Crystal record: NdHgPO (R-3m)

This crystal was derived from NdZnPO (R-3m) by replacing Zn by Hg.

VASP relaxed the cell in PBEsol, with PBE PAW potentials (O, P, Nd, Hg), a 520 eV cutoff, Gaussian smearing of 0.1 eV. A copy was also relaxed with the machine-learned potential MACE-MPA-0.

Computing times, on virtual CPUs of a shared AMD EPYC server
Method | k-points | One run
PBEsol (VASP) | 11×11×11 | 7.5 min on 16 CPUs
MACE-MPA-0 | n/a | under 1 s on 1 CPU
One run is the wall time to compute the 8-atom cell from scratch, at fixed geometry with those k-points, plus any analysis of its bands, orbitals and charges, which differs between methods.

The formation energy's elemental references include orthorhombic P. PBEsol: Without U the 4f levels lie too near the Fermi level. The density of states is a broadened average over interpolated bands, and can be 20% or more from the value at the Fermi level itself. The spins were started parallel, and another order may lie lower.

The crystal is trigonal (R-3m). Its primitive cell in POSCAR format:
NdHgPO
1.0
-4.0934 0 0
2.0467 -3.545 0
2.0467 1.1817 10.4859
O P Hg Nd
2 2 2 2
Direct
0.3864 0.1932 0.5797
0.6136 0.8068 0.4203
0.7875 0.3938 0.1813
0.2125 0.6062 0.8187
0.5987 0.2994 0.8981
0.4013 0.7006 0.1019
0.2441 0.122 0.3661
0.7559 0.878 0.6339

Property | Method and value
Formation energy (eV/atom) | PBEsol gives −1.610, MACE-MPA-0 gives −1.609
Spin moment per atom (μB) | PBEsol gives 0.75
Volume per atom (Å³) | PBEsol gives 19.02, MACE-MPA-0 gives 20.37
Bulk modulus (GPa) | MACE-MPA-0 gives 79
Density of states at E_F (states/eV per atom) | PBEsol gives 1.18

It has no band gap in PBEsol, and the states at the Fermi level are mainly Nd f.

At 0 K, MACE-MPA-0 finds a vibration that is very soft or unstable.